Relaxed structures: CI3F3Si

Hydrostatic pressure was applied to CI3F3Si. The atoms and the lattice relaxed at each pressure.

CI3F3Si (C2/m), relaxed in HSE06+D3 (VASP):
{"group": "C2/m", "cell": {"a": 12.538, "b": 10.977, "c": 7.39, "beta": 99.7}, "sites": [["C", "4i", 0.1506, 0.5, 0.1848], ["F", "4i", 0.1425, 0.5, 0.9999], ["F", "8j", 0.0965, 0.4011, 0.229], ["I", "4i", 0.206, 0, 0.3674], ["I", "8j", 0.1163, 0.1819, 0.7869], ["Si", "4i", 0.1993, 0, 0.6912]]}

CI3F3Si (C2/m), relaxed in r2SCAN+D3(BJ)+SOC (our DFT code):
{"group": "C2/m", "cell": {"a": 12.568, "b": 10.673, "c": 7.156, "beta": 101.42}, "sites": [["C", "4i", 0.153, 0.5, 0.1796], ["F", "4i", 0.1415, 0.5, 0.9874], ["F", "8j", 0.0998, 0.3983, 0.2252], ["I", "4i", 0.1984, 0, 0.3542], ["I", "8j", 0.1139, 0.1879, 0.7914], ["Si", "4i", 0.1951, 0, 0.691]]}

CI3F3Si (C2/m), at 1.5 GPa, relaxed in HSE06+D3 (VASP):
{"group": "C2/m", "cell": {"a": 12.259, "b": 10.129, "c": 6.726, "beta": 99.43}, "sites": [["C", "4i", 0.1485, 0.5, 0.2314], ["F", "4i", 0.1274, 0.5, 0.0274], ["F", "8j", 0.0975, 0.393, 0.2924], ["I", "4i", 0.1804, 0, 0.3034], ["I", "8j", 0.1174, 0.1969, 0.7814], ["Si", "4i", 0.1943, 0, 0.6623]]}

CI3F3Si (C2/m), at 1.5 GPa, relaxed in rVV10 (our DFT code):
{"group": "C2/m", "cell": {"a": 12.282, "b": 9.927, "c": 6.634, "beta": 99.73}, "sites": [["C", "4i", 0.1507, 0.5, 0.2333], ["F", "4i", 0.1261, 0.5, 0.0225], ["F", "8j", 0.0998, 0.3891, 0.2979], ["I", "4i", 0.1747, 0, 0.2913], ["I", "8j", 0.1143, 0.2052, 0.7847], ["Si", "4i", 0.1905, 0, 0.6614]]}

CI3F3Si (C2/m), at 1.5 GPa, relaxed in r2SCAN+D3(BJ) (our DFT code):
{"group": "C2/m", "cell": {"a": 12.221, "b": 10.073, "c": 6.671, "beta": 100.84}, "sites": [["C", "4i", 0.1496, 0.5, 0.217], ["F", "4i", 0.1277, 0.5, 0.0103], ["F", "8j", 0.0985, 0.3924, 0.2765], ["I", "4i", 0.1821, 0, 0.3053], ["I", "8j", 0.1143, 0.1989, 0.7834], ["Si", "4i", 0.1922, 0, 0.668]]}

CI3F3Si (C2/m), at 1.5 GPa, relaxed in r2SCAN+D3(BJ)+SOC (our DFT code):
{"group": "C2/m", "cell": {"a": 12.245, "b": 10.059, "c": 6.677, "beta": 101.02}, "sites": [["C", "4i", 0.1499, 0.5, 0.2169], ["F", "4i", 0.1279, 0.5, 0.0102], ["F", "8j", 0.0989, 0.3922, 0.2762], ["I", "4i", 0.1816, 0, 0.3045], ["I", "8j", 0.1142, 0.1995, 0.7829], ["Si", "4i", 0.1919, 0, 0.6675]]}

CI3F3Si (C2/m), at 3 GPa, relaxed in HSE06+D3 (VASP):
{"group": "C2/m", "cell": {"a": 12.129, "b": 9.767, "c": 6.525, "beta": 100.58}, "sites": [["C", "4i", 0.149, 0.5, 0.2335], ["F", "4i", 0.1244, 0.5, 0.0224], ["F", "8j", 0.0985, 0.3891, 0.2973], ["I", "4i", 0.1737, 0, 0.288], ["I", "8j", 0.1159, 0.204, 0.779], ["Si", "4i", 0.1915, 0, 0.6576]]}

CI3F3Si (C2/m), at 3 GPa, relaxed in rVV10 (our DFT code):
{"group": "C2/m", "cell": {"a": 12.079, "b": 9.695, "c": 6.476, "beta": 99.07}, "sites": [["C", "4i", 0.1505, 0.5, 0.2419], ["F", "4i", 0.1227, 0.5, 0.0268], ["F", "8j", 0.0999, 0.3866, 0.3116], ["I", "4i", 0.1703, 0, 0.2817], ["I", "8j", 0.1137, 0.2104, 0.786], ["Si", "4i", 0.1886, 0, 0.6589]]}

CI3F3Si (C2/m), at 3 GPa, relaxed in r2SCAN+D3(BJ) (our DFT code):
{"group": "C2/m", "cell": {"a": 12.072, "b": 9.771, "c": 6.485, "beta": 101.15}, "sites": [["C", "4i", 0.1496, 0.5, 0.2251], ["F", "4i", 0.1237, 0.5, 0.0122], ["F", "8j", 0.0991, 0.3892, 0.2891], ["I", "4i", 0.1757, 0, 0.2897], ["I", "8j", 0.1137, 0.2053, 0.7808], ["Si", "4i", 0.1899, 0, 0.6621]]}

CI3F3Si (C2/m), at 3 GPa, relaxed in r2SCAN+D3(BJ)+SOC (our DFT code):
{"group": "C2/m", "cell": {"a": 12.084, "b": 9.763, "c": 6.489, "beta": 101.19}, "sites": [["C", "4i", 0.15, 0.5, 0.2255], ["F", "4i", 0.1239, 0.5, 0.0127], ["F", "8j", 0.0996, 0.3891, 0.2896], ["I", "4i", 0.1753, 0, 0.2891], ["I", "8j", 0.1135, 0.2059, 0.7808], ["Si", "4i", 0.1896, 0, 0.662]]}

CI3F3Si (C2/m), at 4.5 GPa, relaxed in HSE06+D3 (VASP):
{"group": "C2/m", "cell": {"a": 11.85, "b": 9.639, "c": 6.369, "beta": 98.69}, "sites": [["C", "4i", 0.1479, 0.5, 0.244], ["F", "4i", 0.1213, 0.5, 0.0294], ["F", "8j", 0.0969, 0.3878, 0.3139], ["I", "4i", 0.1712, 0, 0.2815], ["I", "8j", 0.1152, 0.2074, 0.7847], ["Si", "4i", 0.1902, 0, 0.6576]]}

CI3F3Si (C2/m), at 4.5 GPa, relaxed in rVV10 (our DFT code):
{"group": "C2/m", "cell": {"a": 11.886, "b": 9.57, "c": 6.358, "beta": 98.37}, "sites": [["C", "4i", 0.1499, 0.5, 0.2469], ["F", "4i", 0.1202, 0.5, 0.0286], ["F", "8j", 0.0991, 0.3853, 0.3203], ["I", "4i", 0.1679, 0, 0.2764], ["I", "8j", 0.1135, 0.2137, 0.788], ["Si", "4i", 0.1873, 0, 0.6586]]}

CI3F3Si (C2/m), at 4.5 GPa, relaxed in r2SCAN+D3(BJ) (our DFT code):
{"group": "C2/m", "cell": {"a": 11.849, "b": 9.6, "c": 6.354, "beta": 98.88}, "sites": [["C", "4i", 0.1497, 0.5, 0.2396], ["F", "4i", 0.1215, 0.5, 0.0244], ["F", "8j", 0.0994, 0.3874, 0.3105], ["I", "4i", 0.1714, 0, 0.2841], ["I", "8j", 0.1138, 0.2098, 0.7876], ["Si", "4i", 0.1882, 0, 0.6619]]}

CI3F3Si (C2/m), at 4.5 GPa, relaxed in r2SCAN+D3(BJ)+SOC (our DFT code):
{"group": "C2/m", "cell": {"a": 11.851, "b": 9.608, "c": 6.354, "beta": 99.04}, "sites": [["C", "4i", 0.1497, 0.5, 0.2387], ["F", "4i", 0.1214, 0.5, 0.0234], ["F", "8j", 0.0994, 0.3875, 0.3095], ["I", "4i", 0.1715, 0, 0.2835], ["I", "8j", 0.1137, 0.2101, 0.7872], ["Si", "4i", 0.1881, 0, 0.6619]]}
